Relaxed structures: Sn4Ge3

Films of Sn4Ge3 with (001) faces were cut to different thicknesses. Each has the bulk's composition, and bare surfaces. The in-plane lattice was held at the bulk's, and all atoms relaxed.

Sn4Ge3 (C2/m), relaxed in PBEsol (GPAW):
{"group": "C2/m", "cell": {"a": 13.111, "b": 4.234, "c": 6.722, "beta": 115.45}, "sites": [["Ge", "2a", 0, 0, 0], ["Ge", "4i", 0.2201, 0, 0.3408], ["Sn", "4i", 0.0371, 0.5, 0.3173], ["Sn", "4i", 0.1756, 0, 0.8219]]}

The (001) surface of Sn4Ge3 (C2/m), 6.1 Å film, relaxed in PBEsol (GPAW):
7
Lattice="4.231 0 0 -2.1155 6.5546 0 0 0 17.2507" pbc="T T F"
Sn 2.116 3.101 6.738
Ge 0 5.272 6.882
Sn 0 0.457 7.494
Ge 0 3.137 8.625
Sn 0 5.816 9.756
Ge 0 1.001 10.369
Sn 2.116 3.172 10.513

The (001) surface of Sn4Ge3 (C2/m), 12.3 Å film, relaxed in PBEsol (GPAW):
14
Lattice="4.231 0 0 -2.1155 6.5546 0 0 0 23.388" pbc="T T F"
Sn 2.116 3.398 6.679
Ge 0 5.525 6.92
Sn 0 0.831 7.395
Ge 0 3.465 8.661
Sn 0 6.093 9.779
Ge 0 1.294 10.339
Sn 2.116 3.438 10.747
Sn 2.116 5.972 12.641
Ge 2.115 1.561 13.049
Sn 0 3.316 13.609
Ge 0 5.945 14.727
Sn 2.116 2.024 15.993
Ge 0 3.885 16.468
Sn 2.115 6.011 16.709

The (001) surface of Sn4Ge3 (C2/m), 18.4 Å film, relaxed in PBEsol (GPAW):
21
Lattice="4.231 0 0 -2.1155 6.5546 0 0 0 29.5254" pbc="T T F"
Sn 2.115 2.768 6.776
Ge 0 4.906 6.846
Sn 0 0.254 7.42
Ge 0 2.972 8.734
Sn 0 5.884 9.621
Sn 2.116 3.617 10.606
Ge 0 1.052 10.794
Ge 2.116 1.47 12.631
Sn 2.116 5.602 12.911
Sn 0 3.319 13.64
Ge 0 6.273 14.763
Sn 2.115 2.673 15.885
Sn 0 0.389 16.615
Ge 0 4.522 16.894
Ge 2.116 4.94 18.731
Sn 0 2.375 18.919
Sn 2.115 0.107 19.904
Ge 2.116 3.019 20.791
Sn 2.115 5.737 22.105
Ge 2.115 1.085 22.68
Sn 0 3.223 22.749
